Relaxed structures: In2GaAl3N6

One point defect at a time was put into In2GaAl3N6: N vacancy (site 1 of 6); Al vacancy (site 2 of 3). The perfect cell has 36 atoms. Its lattice was held, and the atoms relaxed.

A neutral N vacancy (site 1 of 6) in In2GaAl3N6 (Cm), 36-atom cell, relaxed in PBEsol (VASP):
35
Lattice="-1.9588 0 7.4614 -6.0147 -4.8673 0.0147 6.0147 -4.8673 -0.0147" pbc="T T T"
Al 3.169 -6.491 0.428
Al 3.169 -3.244 0.428
Al -2.846 -4.867 0.457
Al 0.51 -8.142 0.779
Al 0.53 -4.867 0.827
Al 0.51 -1.593 0.779
N 0.502 -6.501 1.842
N 0.502 -3.234 1.842
N -5.517 -4.867 1.851
N 3.378 -6.495 2.303
N -2.646 -4.867 2.323
N 3.378 -3.24 2.303
In 4.616 -4.867 2.841
In -1.392 -6.48 2.857
In -1.392 -3.255 2.857
Al 1.779 -6.66 3.201
Al 1.779 -3.075 3.201
Al -4.26 -4.867 3.267
N -4.402 -6.446 4.333
N -4.402 -3.289 4.333
N -0.91 -6.474 4.94
N -0.91 -3.261 4.94
N -7.016 -4.867 4.966
Ga -0.024 -8.133 5.423
Ga 0.043 -4.867 5.443
Ga -0.024 -1.601 5.423
In 2.946 -4.867 5.673
In -2.861 -6.495 5.87
In -2.861 -3.239 5.87
N -3.036 -8.145 7.198
N -3.015 -4.867 7.238
N -3.036 -1.59 7.198
N -5.731 -6.487 7.374
N 0.276 -4.867 7.393
N -5.731 -3.248 7.374

A neutral Al vacancy (site 2 of 3) in In2GaAl3N6 (Cm), 36-atom cell, spin-polarized, relaxed in PBEsol (VASP):
35
Lattice="-1.9588 0 7.4614 -6.0147 -4.8673 0.0147 6.0147 -4.8673 -0.0147" pbc="T T T"
Al 3.188 -3.219 0.446
Al -2.827 -4.893 0.461
Al 0.53 -8.123 0.821
Al 0.53 -4.856 0.821
Al 0.629 -1.622 0.861
N 0.508 -6.49 1.825
N -5.506 -4.868 1.882
N 0.509 -3.244 1.867
N -2.657 -4.88 2.325
N 3.358 -3.232 2.31
N -2.623 -1.622 2.509
In -1.4 -6.49 2.831
In 4.606 -4.86 2.766
In -1.408 -3.252 2.78
Al 1.725 -6.49 3.266
Al -4.261 -4.869 3.295
Al 1.754 -3.243 3.281
N -4.401 -6.49 4.332
N 1.6 -4.865 4.298
N -4.415 -3.247 4.312
N -0.97 -6.49 4.924
N -6.996 -4.87 4.915
N -0.982 -3.242 4.9
Ga -0.02 -8.109 5.383
Ga -0.02 -4.87 5.383
Ga -0.035 -1.622 5.414
In 3.098 -4.846 5.843
In -2.886 -6.49 5.874
In -2.916 -3.266 5.858
N -2.718 -1.622 7.098
N -3.022 -8.11 7.238
N -3.022 -4.869 7.238
N 0.138 -4.608 7.256
N -5.876 -3.504 7.271
N -5.688 -6.49 7.36
